Relaxed structures: PtCoO2

Biaxial strain was applied to PtCoO2 in the (10-10) plane. Positive strain is tensile. The atoms and the rest of the lattice relaxed, so that the only stress is the imposed one.

PtCoO2 (R-3m), relaxed in optB86b-vdW (VASP):
{"group": "R-3m", "cell": {"a": 2.83, "c": 17.853}, "sites": [["Co", "3a", 0, 0, 0], ["O", "6c", 0, 0, 0.3878], ["Pt", "3b", 0, 0, 0.5]]}

PtCoO2 (R-3m), relaxed in OFR2 (VASP):
{"group": "R-3m", "cell": {"a": 2.812, "c": 17.78}, "sites": [["Co", "3a", 0, 0, 0], ["O", "6c", 0, 0, 0.3876], ["Pt", "3b", 0, 0, 0.5]]}

PtCoO2 (R-3m), -1.5% biaxial strain in the (10-10) plane, relaxed in r2SCAN (our DFT code):
{"group": "C2/m", "cell": {"a": 4.948, "b": 2.781, "c": 6.072, "beta": 105.92}, "sites": [["Co", "2a", 0, 0, 0], ["O", "4i", 0.1146, 0.5, 0.8379], ["Pt", "2d", 0, 0.5, 0.5]]}

PtCoO2 (R-3m), -1.5% biaxial strain in the (10-10) plane, relaxed in PBEsol (our DFT code):
{"group": "C2/m", "cell": {"a": 4.934, "b": 2.769, "c": 6.043, "beta": 105.98}, "sites": [["Co", "2a", 0, 0, 0], ["O", "4i", 0.1147, 0.5, 0.8378], ["Pt", "2d", 0, 0.5, 0.5]]}

PtCoO2 (R-3m), -1.5% biaxial strain in the (10-10) plane, relaxed in r2SCAN+SOC (our DFT code):
{"group": "C2/m", "cell": {"a": 4.947, "b": 2.78, "c": 6.078, "beta": 105.9}, "sites": [["Co", "2a", 0, 0, 0], ["O", "4i", 0.1146, 0.5, 0.8378], ["Pt", "2d", 0, 0.5, 0.5]]}

PtCoO2 (R-3m), -1.5% biaxial strain in the (10-10) plane, relaxed in HSE06 (our DFT code):
{"group": "C2/m", "cell": {"a": 4.942, "b": 2.776, "c": 6.044, "beta": 105.97}, "sites": [["Co", "2a", 0, 0, 0], ["O", "4i", 0.115, 0.5, 0.8387], ["Pt", "2d", 0, 0.5, 0.5]]}

PtCoO2 (R-3m), +1.5% biaxial strain in the (10-10) plane, relaxed in r2SCAN (our DFT code):
{"group": "C2/m", "cell": {"a": 4.834, "b": 2.865, "c": 6.225, "beta": 104.84}, "sites": [["Co", "2a", 0, 0, 0], ["O", "4i", 0.1102, 0.5, 0.8363], ["Pt", "2d", 0, 0.5, 0.5]]}

PtCoO2 (R-3m), +1.5% biaxial strain in the (10-10) plane, relaxed in PBEsol (our DFT code):
{"group": "C2/m", "cell": {"a": 4.805, "b": 2.853, "c": 6.192, "beta": 104.81}, "sites": [["Co", "2a", 0, 0, 0], ["O", "4i", 0.11, 0.5, 0.8359], ["Pt", "2d", 0, 0.5, 0.5]]}

PtCoO2 (R-3m), +1.5% biaxial strain in the (10-10) plane, relaxed in r2SCAN+SOC (our DFT code):
{"group": "C2/m", "cell": {"a": 4.832, "b": 2.864, "c": 6.231, "beta": 104.83}, "sites": [["Co", "2a", 0, 0, 0], ["O", "4i", 0.1102, 0.5, 0.8363], ["Pt", "2d", 0, 0.5, 0.5]]}

PtCoO2 (R-3m), +1.5% biaxial strain in the (10-10) plane, relaxed in HSE06 (our DFT code):
{"group": "C2/m", "cell": {"a": 4.827, "b": 2.861, "c": 6.196, "beta": 104.9}, "sites": [["Co", "2a", 0, 0, 0], ["O", "4i", 0.1104, 0.5, 0.837], ["Pt", "2d", 0, 0.5, 0.5]]}

PtCoO2 (R-3m), +3% biaxial strain in the (10-10) plane, relaxed in r2SCAN (our DFT code):
{"group": "C2/m", "cell": {"a": 4.78, "b": 2.908, "c": 6.303, "beta": 104.34}, "sites": [["Co", "2a", 0, 0, 0], ["O", "4i", 0.1083, 0.5, 0.8359], ["Pt", "2d", 0, 0.5, 0.5]]}

PtCoO2 (R-3m), +3% biaxial strain in the (10-10) plane, relaxed in PBEsol (our DFT code):
{"group": "C2/m", "cell": {"a": 4.745, "b": 2.895, "c": 6.268, "beta": 104.26}, "sites": [["Co", "2a", 0, 0, 0], ["O", "4i", 0.108, 0.5, 0.8353], ["Pt", "2d", 0, 0.5, 0.5]]}

PtCoO2 (R-3m), +3% biaxial strain in the (10-10) plane, relaxed in optB86b-vdW (VASP):
{"group": "C2/m", "cell": {"a": 4.782, "b": 2.915, "c": 6.324, "beta": 104.27}, "sites": [["Co", "2a", 0, 0, 0], ["O", "4i", 0.108, 0.5, 0.8353], ["Pt", "2d", 0, 0.5, 0.5]]}

PtCoO2 (R-3m), +3% biaxial strain in the (10-10) plane, relaxed in OFR2 (VASP):
{"group": "C2/m", "cell": {"a": 4.75, "b": 2.896, "c": 6.297, "beta": 104.22}, "sites": [["Co", "2a", 0, 0, 0], ["O", "4i", 0.1081, 0.5, 0.8359], ["Pt", "2d", 0, 0.5, 0.5]]}

PtCoO2 (R-3m), +3% biaxial strain in the (10-10) plane, relaxed in r2SCAN+SOC (our DFT code):
{"group": "C2/m", "cell": {"a": 4.781, "b": 2.907, "c": 6.308, "beta": 104.32}, "sites": [["Co", "2a", 0, 0, 0], ["O", "4i", 0.1084, 0.5, 0.8359], ["Pt", "2d", 0, 0.5, 0.5]]}

PtCoO2 (R-3m), +3% biaxial strain in the (10-10) plane, relaxed in HSE06 (our DFT code):
{"group": "C2/m", "cell": {"a": 4.78, "b": 2.903, "c": 6.274, "beta": 104.42}, "sites": [["Co", "2a", 0, 0, 0], ["O", "4i", 0.1086, 0.5, 0.8366], ["Pt", "2d", 0, 0.5, 0.5]]}

PtCoO2 (R-3m), +3% biaxial strain in the (10-10) plane, relaxed in HISS (our DFT code):
{"group": "C2/m", "cell": {"a": 4.77, "b": 2.894, "c": 6.258, "beta": 104.43}, "sites": [["Co", "2a", 0, 0, 0], ["O", "4i", 0.1089, 0.5, 0.8369], ["Pt", "2d", 0, 0.5, 0.5]]}

PtCoO2 (R-3m), +3% biaxial strain in the (10-10) plane, relaxed in optB88-vdW (CP2K):
{"group": "C2/m", "cell": {"a": 4.827, "b": 2.939, "c": 6.363, "beta": 104.31}, "sites": [["Co", "2a", 0, 0, 0], ["O", "4i", 0.1087, 0.5, 0.836], ["Pt", "2d", 0, 0.5, 0.5]]}

PtCoO2 (R-3m), +3% biaxial strain in the (10-10) plane, other dimensions held, relaxed in r2SCAN (our DFT code):
{"group": "C2/m", "cell": {"a": 4.89, "b": 2.908, "c": 6.32, "beta": 104.94}, "sites": [["Co", "2a", 0, 0, 0], ["O", "4i", 0.1101, 0.5, 0.8369], ["Pt", "2d", 0, 0.5, 0.5]]}

PtCoO2 (R-3m), +3% biaxial strain in the (10-10) plane, other dimensions held, relaxed in PBEsol (our DFT code):
{"group": "C2/m", "cell": {"a": 4.868, "b": 2.895, "c": 6.288, "beta": 104.96}, "sites": [["Co", "2a", 0, 0, 0], ["O", "4i", 0.11, 0.5, 0.8366], ["Pt", "2d", 0, 0.5, 0.5]]}

PtCoO2 (R-3m), +3% biaxial strain in the (10-10) plane, other dimensions held, relaxed in r2SCAN+SOC (our DFT code):
{"group": "C2/m", "cell": {"a": 4.888, "b": 2.907, "c": 6.326, "beta": 104.93}, "sites": [["Co", "2a", 0, 0, 0], ["O", "4i", 0.1101, 0.5, 0.8369], ["Pt", "2d", 0, 0.5, 0.5]]}

PtCoO2 (R-3m), +3% biaxial strain in the (10-10) plane, other dimensions held, relaxed in HSE06 (our DFT code):
{"group": "C2/m", "cell": {"a": 4.882, "b": 2.903, "c": 6.29, "beta": 104.99}, "sites": [["Co", "2a", 0, 0, 0], ["O", "4i", 0.1102, 0.5, 0.8375], ["Pt", "2d", 0, 0.5, 0.5]]}
